Relaxed structures: Sr2CuSbO6

In Sr2CuSbO6, every Sb atom was replaced by As, W or Bi. Each began in the structure of Sr2CuSbO6, and the atoms and the lattice relaxed within its symmetry.

Sr2CuWO6 (Fm-3m), spin-polarized, unstable to distortion according to a learned potential, relaxed in PBEsol (VASP):
{"group": "Fm-3m", "cell": {"a": 7.894}, "sites": [["Cu", "4a", 0, 0, 0], ["O", "24e", 0, 0, 0.2572], ["Sr", "8c", 0.25, 0.25, 0.25], ["W", "4b", 0, 0, 0.5]]}

Sr2CuBiO6 (Fm-3m), unstable to distortion according to a learned potential, relaxed in PBEsol (VASP):
{"group": "Fm-3m", "cell": {"a": 8.038}, "sites": [["Bi", "4b", 0, 0, 0.5], ["Cu", "4a", 0, 0, 0], ["O", "24e", 0, 0, 0.2403], ["Sr", "8c", 0.25, 0.25, 0.25]]}

Sr2CuAsO6 (Fm-3m), held on the lattice of Sr2CuSbO6, relaxed in PBEsol (VASP):
{"group": "Fm-3m", "cell": {"a": 7.879}, "sites": [["As", "4b", 0, 0, 0.5], ["Cu", "4a", 0, 0, 0], ["O", "24e", 0, 0, 0.2603], ["Sr", "8c", 0.25, 0.25, 0.25]]}
